Relaxed structures: CrSb

Films of CrSb with (10-10) faces were cut to different thicknesses. Each has the bulk's composition, and bare surfaces. The in-plane lattice was held at the bulk's, and all atoms relaxed.

CrSb (P63/mmc), spin-polarized, relaxed in LDA (VASP):
{"group": "P6_3/mmc", "cell": {"a": 3.896, "c": 5.616}, "sites": [["Cr", "2a", 0, 0, 0], ["Sb", "2d", "1/3", "2/3", 0.75]]}

The (10-10) surface of CrSb (P63/mmc), 6.7 Å film, spin-polarized, relaxed in LDA (VASP):
8
Lattice="3.8963 0 0 0 5.6157 0 0 0 18.6241" pbc="T T F"
Sb 0 4.212 6.518
Cr 1.948 2.859 7.654
Cr 1.948 5.564 7.654
Sb 0 1.404 8.698
Sb 1.948 4.212 9.926
Cr 0 0.051 10.97
Cr 0 2.757 10.97
Sb 1.948 1.404 12.106

The (10-10) surface of CrSb (P63/mmc), 10.1 Å film, spin-polarized, relaxed in LDA (VASP):
12
Lattice="3.8963 0 0 0 5.6157 0 0 0 21.9986" pbc="T T F"
Sb 0 4.212 6.495
Cr 1.948 2.849 7.635
Cr 1.948 5.574 7.635
Sb 0 1.404 8.732
Sb 1.948 4.212 9.887
Cr 0 0 10.999
Cr 0 2.808 10.999
Sb 1.948 1.404 12.112
Sb 0 4.212 13.267
Cr 1.948 0.042 14.363
Cr 1.948 2.766 14.363
Sb 0 1.404 15.503

The (10-10) surface of CrSb (P63/mmc), 13.5 Å film, spin-polarized, relaxed in LDA (VASP):
16
Lattice="3.8963 0 0 0 5.6157 0 0 0 25.3731" pbc="T T F"
Sb 0 4.212 6.499
Cr 1.948 2.852 7.639
Cr 1.948 5.572 7.639
Sb 0 1.404 8.724
Sb 1.948 4.212 9.892
Cr 0 0.007 10.999
Cr 0 2.801 10.999
Sb 1.948 1.404 12.131
Sb 0 4.212 13.242
Cr 1.948 2.815 14.374
Cr 1.948 5.609 14.374
Sb 0 1.404 15.481
Sb 1.948 4.212 16.649
Cr 0 0.044 17.734
Cr 0 2.764 17.734
Sb 1.948 1.404 18.874
